Ti3Os (Immm)

Ti3Os was derived from Ti3Ru (Immm) by replacing Ru by Os.

Structure relaxed by r2SCAN in our DFT code. Also run on that structure: RPA@r2SCAN (VASP). Relaxed separately: the hybrid HSE06 (our DFT code) and PBEsol (our DFT code).

Computing times, on virtual CPUs of a shared AMD EPYC server
Method | k-points | One run
r2SCAN (our DFT code) | 12×12×12 | 57 s on 1 CPU
PBEsol (our DFT code) | 12×12×12 | 44 s on 1 CPU
r2SCAN+rVV10 (our DFT code) | 12×12×12 | 44 s on 1 CPU
HSEsol (our DFT code) | 10×10×10 | 52 s on 6 CPUs
HSE06 (our DFT code) | 10×10×10 | 58 s on 6 CPUs
RPA@r2SCAN (VASP) | n/a | not given
One run is the wall time to compute the 4-atom cell from scratch, at fixed geometry with those k-points, plus any analysis of its bands, orbitals and charges, which differs between methods. The RPA's time for a cell covers about twenty starts of its program, on the primitive cell and several k-meshes, which count as one run.

The RPA's numerical error is about 5 meV per atom in a crystal with a clear gap and 15 in one without, or at times three times that, so it doesn't resolve smaller differences. The Fermi velocity is from interpolated bands, which at times puts it 10 to 20% too low. HSE06 tends to make a metal's bands too wide and its moments too large, so a GGA is often nearer to measurement. The density of states is a broadened average over interpolated bands, and can be 20% or more from the value at the Fermi level itself.

Property | r2SCAN | HSE06 | PBEsol | RPA@r2SCAN
Formation energy (eV/atom) | −0.453 | −0.478 | −0.406 | −0.358
Volume per atom (Å³) | 15.76 | 15.71 | 15.32 | n/a
Bulk modulus (GPa) | n/a | n/a | 169 | n/a
Density of states at E_F (states/eV per atom) | 1.00 | 0.76 | 1.09 | n/a
Shear modulus (GPa) | n/a | n/a | 86 | n/a
Debye temperature from elasticity (K) | n/a | n/a | 412 | n/a
Highest phonon at Γ (cm⁻¹) | 285 | 292 | 291 | n/a
Mean Fermi velocity (10⁵ m/s) | 2.7 | 3.1 | 2.8 | n/a

It has no band gap in r2SCAN, and the states at the Fermi level are mainly Ti d. It has none in HSEsol or HSE06 either.

At 0 K, r2SCAN finds no imaginary vibration at the zone centre.

data_Ti3Os
_symmetry_space_group_name_H-M 'Immm'
_symmetry_Int_Tables_number 71
_cell_length_a 3.11
_cell_length_b 4.469
_cell_length_c 9.071
_cell_angle_alpha 90
_cell_angle_beta 90
_cell_angle_gamma 90
loop_
_atom_site_label
_atom_site_fract_x
_atom_site_fract_y
_atom_site_fract_z
Ti1 0 0 0
Ti2 0 0.5 0.2295
Os1 0 0 0.5